Relaxed structures: Si3CGe2

In Si3CGe2 at 6 GPa, every Si atom was replaced by Sn or Pb. Each began in the structure of Si3CGe2, and the atoms and the lattice relaxed at 6 GPa within its symmetry.

Si3CGe2 (Imm2), at 6 GPa, relaxed in r2SCAN (VASP):
{"group": "Imm2", "cell": {"a": 3.539, "b": 10.766, "c": 5.074}, "sites": [["C", "2a", 0, 0, 0.2492], ["Ge", "4d", 0, 0.3366, 0.2455], ["Si", "2b", 0, 0.5, 0.9399], ["Si", "4d", 0, 0.1427, 0.0349]]}

Si3CGe2 (Imm2), at 6 GPa, relaxed in PBEsol (GPAW):
{"group": "Imm2", "cell": {"a": 3.526, "b": 10.786, "c": 5.087}, "sites": [["C", "2a", 0, 0, 0.2517], ["Ge", "4d", 0, 0.337, 0.2436], ["Si", "2b", 0, 0.5, 0.9364], ["Si", "4d", 0, 0.142, 0.0373]]}

Sn3CGe2 (Imm2), at 6 GPa, relaxed in r2SCAN (VASP):
{"group": "Imm2", "cell": {"a": 3.953, "b": 11.993, "c": 5.635}, "sites": [["C", "2a", 0, 0, 0.2525], ["Ge", "4d", 0, 0.336, 0.2454], ["Sn", "2b", 0, 0.5, 0.95], ["Sn", "4d", 0, 0.1468, 0.0283]]}

Sn3CGe2 (Imm2), at 6 GPa, relaxed in PBEsol (GPAW):
{"group": "Imm2", "cell": {"a": 3.924, "b": 11.945, "c": 5.618}, "sites": [["C", "2a", 0, 0, 0.7461], ["Ge", "4d", 0, 0.3361, 0.7559], ["Sn", "2b", 0, 0.5, 0.0519], ["Sn", "4d", 0, 0.1462, 0.9702]]}

Pb3CGe2 (Imm2), at 6 GPa, relaxed in r2SCAN (VASP):
{"group": "Imm2", "cell": {"a": 4.074, "b": 12.392, "c": 5.858}, "sites": [["C", "2a", 0, 0, 0.2527], ["Ge", "4d", 0, 0.3351, 0.2447], ["Pb", "2b", 0, 0.5, 0.9538], ["Pb", "4d", 0, 0.1474, 0.0271]]}

Pb3CGe2 (Imm2), at 6 GPa, relaxed in PBEsol (GPAW):
{"group": "Imm2", "cell": {"a": 4.031, "b": 12.331, "c": 5.834}, "sites": [["C", "2a", 0, 0, 0.7462], ["Ge", "4d", 0, 0.3349, 0.7567], ["Pb", "2b", 0, 0.5, 0.0469], ["Pb", "4d", 0, 0.1467, 0.9717]]}
